Computed properties of SbAsP6 (R3)

SbAsP6 was derived from AsP3 (R3) by replacing 50% of the As by Sb in an ordered pattern.

The geometry is from r2SCAN (our DFT code, 500 eV cutoff) under symmetry constraints. Single-point runs followed with the hybrid HSE06 (VASP) and the hybrid DD-r2SCANH+SOC (our DFT code). Values from PBEsol (our DFT code) follow a separate relaxation.

Computing times, on virtual CPUs of a shared AMD EPYC server
Method | k-points | One run
r2SCAN (our DFT code) | 5×5×5 | 44 s on 1 CPU
PBEsol (our DFT code) | 5×5×5 | 26 s on 1 CPU
r2SCAN+D4 (our DFT code) | 5×5×5 | 22 s on 1 CPU
TASK (VASP) | 5×5×5 | not given
HSE06 (VASP) | 3×3×3 | not given
DD-r2SCANH+SOC (our DFT code) | 3×3×3 | 2.9 min on 2 CPUs
One run is the wall time to compute the 8-atom cell from scratch, at fixed geometry with those k-points, plus any analysis of its bands, orbitals and charges, which differs between methods. One run of DD-r2SCANH+SOC (our DFT code) leaves out the run for its permittivity.

The formation energy's elemental references include orthorhombic P. DD-r2SCANH is a dielectric-dependent global hybrid on r2SCAN, whose share of exact exchange is 1/ε∞. By the cell's electronic permittivity in r2SCAN, 1/ε∞ is 6.1%.

The crystal is trigonal (R3). Its primitive cell in extended XYZ format, in Å:
8
Lattice="0 -4.7369 -3.0264 4.1023 -2.3684 3.0264 -4.1023 -2.3684 3.0264" pbc="T T T"
P -3.609 -4.558 1.87
P 0.409 -6.84 0.385
P 1.96 -1.701 1.87
P -2.026 -4.039 0.385
P 1.649 -7.952 1.87
P 1.617 -3.331 0.385
Sb 0 -4.737 -2.885
As 0 -4.737 1.44

Sb has 3 P at 2.59 Å; As has 3 P at 2.39 Å.

Band gap (eV): r2SCAN gives 1.02, HSE06 gives 1.41, PBEsol gives 0.56, DD-r2SCANH+SOC gives 1.16
Formation energy (eV/atom): r2SCAN gives 0.090, PBEsol gives 0.081
Volume per atom (Å³): r2SCAN gives 22.05, PBEsol gives 20.61
Bulk modulus (GPa): PBEsol gives 40
Harmonic-mean electron mass (m_e): r2SCAN gives 0.762
Harmonic-mean hole mass (m_e): PBEsol gives 0.38
Shear modulus (GPa): PBEsol gives 17
Debye temperature from elasticity (K): PBEsol gives 256

In r2SCAN the gap is indirect. The cohesive energies that follow leave out zero-point motion and spin-orbit coupling. Auxiliary-field quantum Monte Carlo (AFQMC, in our DFT code with VASP) gives a cohesive energy of 3.20 ± 0.07 eV/atom at the r2SCAN geometry, while PBEsol gives 3.65, r2SCAN gives 3.13, Hartree-Fock gives 0.85 and the RPA on Hartree-Fock's orbitals gives 2.65.

At 0 K, r2SCAN finds no imaginary vibration at the zone centre, though the machine-learned potential SevenNet-0 finds almost no stiffness against one strain. In r2SCAN it is unstable against its elements.